Relaxed structures: WN

The outermost plane of W on both faces of a (11-20) film of WN was replaced by Cr, Mo or Ta. The film has 10 atoms in its cell. They relaxed, at the in-plane lattice that an earlier step gave it.

A (11-20) film of WN, about 7 Å thick, relaxed in PBE (GPAW):
10
Lattice="2.9048 0 0 0 4.9688 0 0 0 18.7385" pbc="T T F"
N 1.452 4.115 6.575
W 0 2.601 6.661
N 1.452 1.615 7.925
W 0 4.943 7.868
W 0 2.439 9.369
N 1.452 4.137 9.369
N 1.452 1.615 10.813
W 0 4.943 10.87
W 0 2.601 12.077
N 1.452 4.115 12.163

A (11-20) film of WN, about 7 Å thick, with Cr for the outermost W, spin-polarized, relaxed in PBE (GPAW):
10
Lattice="2.9048 0 0 0 4.9688 0 0 0 18.6033" pbc="T T F"
N 1.452 4.061 6.585
Cr 0 2.658 6.695
W 0 4.943 7.819
N 1.452 1.616 7.851
W 0 2.439 9.302
N 1.452 4.129 9.302
N 1.452 1.616 10.752
W 0 4.943 10.785
Cr 0 2.658 11.908
N 1.452 4.061 12.018

A (11-20) film of WN, about 7 Å thick, with Mo for the outermost W, relaxed in PBE (GPAW):
10
Lattice="2.9048 0 0 0 4.9688 0 0 0 18.6033" pbc="T T F"
N 1.452 4.146 6.515
Mo 0 2.608 6.608
W 0 4.932 7.795
N 1.452 1.603 7.875
W 0 2.424 9.302
N 1.452 4.121 9.302
N 1.452 1.603 10.729
W 0 4.932 10.808
Mo 0 2.608 11.996
N 1.452 4.146 12.088

A (11-20) film of WN, about 7 Å thick, with Ta for the outermost W, relaxed in PBE (GPAW):
10
Lattice="2.9048 0 0 0 4.9688 0 0 0 18.6033" pbc="T T F"
Ta 0 2.577 6.479
N 1.452 4.095 6.558
W 0 4.964 7.838
N 1.452 1.63 7.856
W 0 2.47 9.302
N 1.452 4.121 9.302
N 1.452 1.63 10.747
W 0 4.964 10.766
N 1.452 4.095 12.045
Ta 0 2.577 12.124
